Relaxed structures: RbK3Zn2As2H2

A uniaxial stress strained RbK3Zn2As2H2 along [001]. Positive strain is tensile. Indices refer to the conventional cell of the ordered crystal (Pm). The atoms and the rest of the lattice relaxed, so that the only stress is the imposed one.

RbK3Zn2As2H2 (Pm), relaxed in r2SCAN (our DFT code):
{"group": "Pm", "cell": {"a": 6.983, "b": 4.174, "c": 9.627, "beta": 109.75}, "sites": [["As", "1a", 0.3607, 0, 0.7218], ["As", "1b", 0.6421, 0.5, 0.2858], ["H", "1a", 0.2012, 0, 0.1626], ["H", "1b", 0.8018, 0.5, 0.8293], ["K", "1a", 0.7771, 0, 0.0467], ["K", "1a", 0.8033, 0, 0.5942], ["K", "1b", 0.2242, 0.5, 0.9537], ["Rb", "1b", 0.1864, 0.5, 0.4051], ["Zn", "1a", 0.4585, 0, 0.2382], ["Zn", "1b", 0.5447, 0.5, 0.7626]]}

RbK3Zn2As2H2 (Pm), relaxed in PBEsol (our DFT code):
{"group": "Pm", "cell": {"a": 6.926, "b": 4.151, "c": 9.519, "beta": 109.72}, "sites": [["As", "1a", 0.3588, 0, 0.7206], ["As", "1b", 0.6439, 0.5, 0.2868], ["H", "1a", 0.1985, 0, 0.1628], ["H", "1b", 0.8043, 0.5, 0.8294], ["K", "1a", 0.7762, 0, 0.0462], ["K", "1a", 0.8037, 0, 0.5946], ["K", "1b", 0.2248, 0.5, 0.9542], ["Rb", "1b", 0.1867, 0.5, 0.4048], ["Zn", "1a", 0.4576, 0, 0.2386], ["Zn", "1b", 0.5453, 0.5, 0.762]]}

RbK3Zn2As2H2 (Pm), relaxed in LDA (CP2K):
{"group": "Pm", "cell": {"a": 6.784, "b": 4.112, "c": 9.264, "beta": 109.62}, "sites": [["As", "1a", 0.3596, 0, 0.7217], ["As", "1b", 0.6432, 0.5, 0.2869], ["H", "1a", 0.1938, 0, 0.1607], ["H", "1b", 0.8095, 0.5, 0.8296], ["K", "1a", 0.7772, 0, 0.0487], ["K", "1a", 0.8035, 0, 0.5933], ["K", "1b", 0.2241, 0.5, 0.9521], ["Rb", "1b", 0.186, 0.5, 0.4064], ["Zn", "1a", 0.4517, 0, 0.2369], ["Zn", "1b", 0.5515, 0.5, 0.7635]]}

RbK3Zn2As2H2 (Pm), -1.2% uniaxial strain along [001], relaxed in r2SCAN (our DFT code):
{"group": "Pm", "cell": {"a": 6.996, "b": 4.179, "c": 9.509, "beta": 109.45}, "sites": [["As", "1a", 0.3618, 0, 0.7217], ["As", "1b", 0.6414, 0.5, 0.286], ["H", "1a", 0.2022, 0, 0.1636], ["H", "1b", 0.8011, 0.5, 0.8284], ["K", "1a", 0.7778, 0, 0.0467], ["K", "1a", 0.8039, 0, 0.5948], ["K", "1b", 0.2237, 0.5, 0.9537], ["Rb", "1b", 0.1847, 0.5, 0.4044], ["Zn", "1a", 0.4587, 0, 0.2388], ["Zn", "1b", 0.5447, 0.5, 0.762]]}

RbK3Zn2As2H2 (Pm), -1.2% uniaxial strain along [001], relaxed in PBEsol (our DFT code):
{"group": "Pm", "cell": {"a": 6.939, "b": 4.156, "c": 9.405, "beta": 109.42}, "sites": [["As", "1a", 0.3599, 0, 0.7205], ["As", "1b", 0.6431, 0.5, 0.287], ["H", "1a", 0.1995, 0, 0.1637], ["H", "1b", 0.8036, 0.5, 0.8284], ["K", "1a", 0.7769, 0, 0.0461], ["K", "1a", 0.8044, 0, 0.5952], ["K", "1b", 0.2244, 0.5, 0.9543], ["Rb", "1b", 0.185, 0.5, 0.4041], ["Zn", "1a", 0.4578, 0, 0.2393], ["Zn", "1b", 0.5454, 0.5, 0.7613]]}

RbK3Zn2As2H2 (Pm), -1.2% uniaxial strain along [001], relaxed in LDA (CP2K):
{"group": "Pm", "cell": {"a": 6.796, "b": 4.117, "c": 9.155, "beta": 109.33}, "sites": [["As", "1a", 0.3607, 0, 0.7217], ["As", "1b", 0.6424, 0.5, 0.2872], ["H", "1a", 0.1947, 0, 0.1614], ["H", "1b", 0.8088, 0.5, 0.8289], ["K", "1a", 0.7781, 0, 0.0487], ["K", "1a", 0.8042, 0, 0.5939], ["K", "1b", 0.2234, 0.5, 0.9522], ["Rb", "1b", 0.1843, 0.5, 0.4058], ["Zn", "1a", 0.4519, 0, 0.2374], ["Zn", "1b", 0.5515, 0.5, 0.7629]]}

RbK3Zn2As2H2 (Pm), -2.4% uniaxial strain along [001], relaxed in r2SCAN (our DFT code):
{"group": "Pm", "cell": {"a": 7.01, "b": 4.185, "c": 9.394, "beta": 109.16}, "sites": [["As", "1a", 0.3629, 0, 0.7218], ["As", "1b", 0.6406, 0.5, 0.2862], ["H", "1a", 0.2031, 0, 0.1644], ["H", "1b", 0.8004, 0.5, 0.8274], ["K", "1a", 0.7786, 0, 0.0466], ["K", "1a", 0.8045, 0, 0.5954], ["K", "1b", 0.2231, 0.5, 0.9539], ["Rb", "1b", 0.1831, 0.5, 0.4037], ["Zn", "1a", 0.4589, 0, 0.2393], ["Zn", "1b", 0.5447, 0.5, 0.7614]]}

RbK3Zn2As2H2 (Pm), -2.4% uniaxial strain along [001], relaxed in PBEsol (our DFT code):
{"group": "Pm", "cell": {"a": 6.954, "b": 4.162, "c": 9.291, "beta": 109.12}, "sites": [["As", "1a", 0.3611, 0, 0.7203], ["As", "1b", 0.6422, 0.5, 0.2873], ["H", "1a", 0.2004, 0, 0.1646], ["H", "1b", 0.803, 0.5, 0.8276], ["K", "1a", 0.7776, 0, 0.046], ["K", "1a", 0.8052, 0, 0.5958], ["K", "1b", 0.2239, 0.5, 0.9544], ["Rb", "1b", 0.1832, 0.5, 0.4034], ["Zn", "1a", 0.4579, 0, 0.24], ["Zn", "1b", 0.5455, 0.5, 0.7606]]}

RbK3Zn2As2H2 (Pm), -2.4% uniaxial strain along [001], relaxed in LDA (CP2K):
{"group": "Pm", "cell": {"a": 6.808, "b": 4.124, "c": 9.043, "beta": 109.04}, "sites": [["As", "1a", 0.362, 0, 0.7216], ["As", "1b", 0.6415, 0.5, 0.2874], ["H", "1a", 0.1956, 0, 0.1621], ["H", "1b", 0.8082, 0.5, 0.8282], ["K", "1a", 0.7789, 0, 0.0487], ["K", "1a", 0.8051, 0, 0.5944], ["K", "1b", 0.2228, 0.5, 0.9521], ["Rb", "1b", 0.1824, 0.5, 0.4051], ["Zn", "1a", 0.4519, 0, 0.2381], ["Zn", "1b", 0.5517, 0.5, 0.7622]]}

RbK3Zn2As2H2 (Pm), -3.6% uniaxial strain along [001], relaxed in r2SCAN (our DFT code):
{"group": "Pm", "cell": {"a": 7.025, "b": 4.191, "c": 9.278, "beta": 108.87}, "sites": [["As", "1a", 0.3641, 0, 0.7216], ["As", "1b", 0.6398, 0.5, 0.2864], ["H", "1a", 0.2041, 0, 0.1652], ["H", "1b", 0.7998, 0.5, 0.8266], ["K", "1a", 0.7793, 0, 0.0465], ["K", "1a", 0.8052, 0, 0.5959], ["K", "1b", 0.2226, 0.5, 0.954], ["Rb", "1b", 0.1813, 0.5, 0.403], ["Zn", "1a", 0.459, 0, 0.24], ["Zn", "1b", 0.5449, 0.5, 0.7607]]}

RbK3Zn2As2H2 (Pm), -3.6% uniaxial strain along [001], relaxed in PBEsol (our DFT code):
{"group": "Pm", "cell": {"a": 6.969, "b": 4.168, "c": 9.176, "beta": 108.83}, "sites": [["As", "1a", 0.3624, 0, 0.7201], ["As", "1b", 0.6412, 0.5, 0.2876], ["H", "1a", 0.2012, 0, 0.1654], ["H", "1b", 0.8024, 0.5, 0.8268], ["K", "1a", 0.7782, 0, 0.046], ["K", "1a", 0.8061, 0, 0.5964], ["K", "1b", 0.2235, 0.5, 0.9544], ["Rb", "1b", 0.1813, 0.5, 0.4028], ["Zn", "1a", 0.4579, 0, 0.2408], ["Zn", "1b", 0.5457, 0.5, 0.7598]]}

RbK3Zn2As2H2 (Pm), -3.6% uniaxial strain along [001], relaxed in LDA (CP2K):
{"group": "Pm", "cell": {"a": 6.822, "b": 4.13, "c": 8.932, "beta": 108.76}, "sites": [["As", "1a", 0.3633, 0, 0.7215], ["As", "1b", 0.6405, 0.5, 0.2878], ["H", "1a", 0.1965, 0, 0.1628], ["H", "1b", 0.8076, 0.5, 0.8274], ["K", "1a", 0.7797, 0, 0.0487], ["K", "1a", 0.8061, 0, 0.595], ["K", "1b", 0.2223, 0.5, 0.9522], ["Rb", "1b", 0.1803, 0.5, 0.4044], ["Zn", "1a", 0.4519, 0, 0.2388], ["Zn", "1b", 0.5519, 0.5, 0.7614]]}

RbK3Zn2As2H2 (Pm), -3.6% uniaxial strain along [001], other dimensions held, relaxed in r2SCAN (our DFT code):
{"group": "Pm", "cell": {"a": 6.955, "b": 4.174, "c": 9.278, "beta": 109.1}, "sites": [["As", "1a", 0.3619, 0, 0.7211], ["As", "1b", 0.6412, 0.5, 0.2868], ["H", "1a", 0.2014, 0, 0.1641], ["H", "1b", 0.802, 0.5, 0.8275], ["K", "1a", 0.78, 0, 0.0466], ["K", "1a", 0.8074, 0, 0.5967], ["K", "1b", 0.2215, 0.5, 0.954], ["Rb", "1b", 0.1811, 0.5, 0.4024], ["Zn", "1a", 0.4585, 0, 0.2399], ["Zn", "1b", 0.5449, 0.5, 0.7608]]}

RbK3Zn2As2H2 (Pm), -3.6% uniaxial strain along [001], other dimensions held, relaxed in PBEsol (our DFT code):
{"group": "Pm", "cell": {"a": 6.898, "b": 4.151, "c": 9.176, "beta": 109.06}, "sites": [["As", "1a", 0.3601, 0, 0.7197], ["As", "1b", 0.6428, 0.5, 0.2881], ["H", "1a", 0.1985, 0, 0.1643], ["H", "1b", 0.8046, 0.5, 0.8275], ["K", "1a", 0.7789, 0, 0.046], ["K", "1a", 0.8083, 0, 0.5972], ["K", "1b", 0.2225, 0.5, 0.9546], ["Rb", "1b", 0.1811, 0.5, 0.4021], ["Zn", "1a", 0.4574, 0, 0.2406], ["Zn", "1b", 0.5458, 0.5, 0.7598]]}

RbK3Zn2As2H2 (Pm), -3.6% uniaxial strain along [001], other dimensions held, relaxed in LDA (CP2K):
{"group": "Pm", "cell": {"a": 6.757, "b": 4.112, "c": 8.932, "beta": 108.97}, "sites": [["As", "1a", 0.3608, 0, 0.7211], ["As", "1b", 0.6422, 0.5, 0.2884], ["H", "1a", 0.194, 0, 0.1617], ["H", "1b", 0.8096, 0.5, 0.8279], ["K", "1a", 0.7801, 0, 0.0485], ["K", "1a", 0.8082, 0, 0.596], ["K", "1b", 0.2215, 0.5, 0.9525], ["Rb", "1b", 0.1803, 0.5, 0.4038], ["Zn", "1a", 0.4517, 0, 0.2387], ["Zn", "1b", 0.5517, 0.5, 0.7614]]}
